Relaxed structures: Li2TiO3

Films of Li2TiO3 with (010) faces were cut to different thicknesses. Each has the bulk's composition, and bare surfaces. Indices refer to the conventional cell of the ordered crystal (Immm). The in-plane lattice was held at the bulk's, and all atoms relaxed.

The (010) surface of Li2TiO3 (Immm), 3.9 Å film, relaxed in PBEsol (Quantum ESPRESSO):
12
Lattice="8.8877 0 0 0 2.9071 0 0 0 14.9728" pbc="T T F"
O 3.142 0 6.428
O 5.746 0 6.428
Li 1.542 1.454 6.429
Li 7.346 1.454 6.429
O 0 0 6.508
Ti 4.444 1.454 6.715
Ti 0 0 8.258
Li 2.902 0 8.544
Li 5.986 0 8.544
O 1.302 1.454 8.545
O 4.444 1.454 8.464
O 7.586 1.454 8.545

The (010) surface of Li2TiO3 (Immm), 5.9 Å film, relaxed in PBEsol (Quantum ESPRESSO):
18
Lattice="8.8877 0 0 0 2.9071 0 0 0 16.9456" pbc="T T F"
O 3.192 0 6.357
O 5.695 0 6.357
Li 1.266 1.454 6.441
Li 7.622 1.454 6.441
O 0 0 6.567
Ti 4.444 1.454 6.618
Ti 0 0 8.473
Li 2.687 0 8.473
Li 6.201 0 8.473
O 1.381 1.454 8.473
O 4.444 1.454 8.473
O 7.507 1.454 8.473
Ti 4.444 1.454 10.327
O 0 0 10.378
Li 1.266 1.454 10.504
Li 7.622 1.454 10.504
O 3.192 0 10.589
O 5.695 0 10.589

The (010) surface of Li2TiO3 (Immm), 7.9 Å film, relaxed in PBEsol (Quantum ESPRESSO):
24
Lattice="8.8877 0 0 0 2.9071 0 0 0 18.9184" pbc="T T F"
O 3.154 0 6.324
O 5.733 0 6.324
Li 1.497 1.454 6.368
Li 7.391 1.454 6.368
O 0 0 6.473
Ti 4.444 1.454 6.613
Ti 0 0 8.242
O 1.328 1.454 8.438
O 4.444 1.454 8.384
O 7.56 1.454 8.438
Li 2.89 0 8.489
Li 5.998 0 8.489
Li 1.554 1.454 10.43
Li 7.334 1.454 10.43
O 0 0 10.535
O 3.116 0 10.48
O 5.772 0 10.48
Ti 4.444 1.454 10.676
Ti 0 0 12.305
O 4.444 1.454 12.445
Li 2.947 0 12.55
Li 5.94 0 12.55
O 1.29 1.454 12.594
O 7.598 1.454 12.594
